Relaxed structures: ZnGa2S4

Films of ZnGa2S4 with (101) faces were cut to different thicknesses. Each has the bulk's composition, and bare surfaces. Indices refer to the conventional cell of the ordered crystal (I-42m). The in-plane lattice was held at the bulk's, and all atoms relaxed.

ZnGa2S4 (I-42m), relaxed in PBEsol:
{"group": "I-42m", "cell": {"a": 5.158, "c": 10.661}, "sites": [["Ga", "4d", 0, 0.5, 0.25], ["S", "8i", 0.235, 0.235, 0.8798], ["Zn", "2b", 0, 0, 0.5]]}

The (101) surface of ZnGa2S4 (I-42m), 4.6 Å film, relaxed in PBEsol:
7
Lattice="5.1582 0 0 -2.5791 5.9217 0 0 0 16.5773" pbc="T T F"
S -1.39 4.27 6.419
S 3.767 0.671 7.491
Ga 2.867 2.759 7.624
Zn -0.173 4.799 8.289
Ga 0.288 0.917 8.953
S 1.188 3.005 9.086
S -1.39 5.328 10.158

The (101) surface of ZnGa2S4 (I-42m), 9.3 Å film, relaxed in PBEsol:
14
Lattice="5.1582 0 0 -2.5791 5.9217 0 0 0 21.2205" pbc="T T F"
S -1.451 4.317 6.404
Ga 2.882 2.7 7.543
S 3.942 0.705 7.565
Zn -0.092 4.883 8.12
S 1.225 3.107 8.98
Ga -0.004 1.23 9.455
S -1.343 5.367 10.067
S 3.815 1.984 11.153
Ga 2.575 0.2 11.766
S 1.225 4.244 12.241
Zn -0.092 2.468 13.1
S 1.362 0.725 13.656
Ga 2.882 4.651 13.678
S 3.708 3.034 14.817

The (101) surface of ZnGa2S4 (I-42m), 13.9 Å film, relaxed in PBEsol:
21
Lattice="5.1582 0 0 -2.5791 5.9217 0 0 0 25.8638" pbc="T T F"
S -1.456 4.324 6.4
S 3.95 0.718 7.569
Ga 2.886 2.711 7.553
Zn -0.088 4.896 8.106
S 1.22 3.118 8.983
Ga 0.001 1.236 9.463
S -1.335 5.365 10.053
S 3.783 1.987 11.14
Ga 2.571 0.151 11.774
S 1.364 4.302 12.257
Zn -0.003 2.553 12.932
S 1.364 0.803 13.606
Ga 2.571 4.954 14.09
S 3.783 3.118 14.724
S 1.244 5.663 15.811
Ga 0.001 3.87 16.4
S 1.22 1.987 16.881
Zn -0.088 0.21 17.758
Ga 2.886 2.394 18.311
S -1.208 4.387 18.295
S 3.702 0.781 19.464

The (101) surface of ZnGa2S4 (I-42m), 18.6 Å film, relaxed in PBEsol:
28
Lattice="5.1582 0 0 -2.5791 5.9217 0 0 0 30.5071" pbc="T T F"
S -1.455 4.341 6.401
S 3.952 0.733 7.565
Ga 2.888 2.727 7.553
Zn -0.085 4.911 8.106
S 1.222 3.133 8.982
Ga 0.003 1.248 9.46
S -1.332 5.379 10.053
S 3.781 2 11.134
Ga 2.574 0.164 11.777
S 1.37 4.316 12.258
Zn -0.002 2.566 12.92
S 1.357 0.814 13.605
Ga 2.573 4.96 14.097
S 3.787 3.116 14.711
S 1.208 5.665 15.796
Ga -0.006 3.821 16.41
S 1.357 2.045 16.902
Zn -0.002 0.293 17.587
S -1.21 4.466 18.249
Ga 2.574 2.696 18.731
S 3.781 0.86 19.373
S 1.247 3.402 20.454
Ga 0.003 1.611 21.047
S -1.357 5.648 21.525
Zn 2.494 3.87 22.401
S 3.952 2.127 22.942
Ga 2.888 0.132 22.954
S 1.124 4.441 24.106
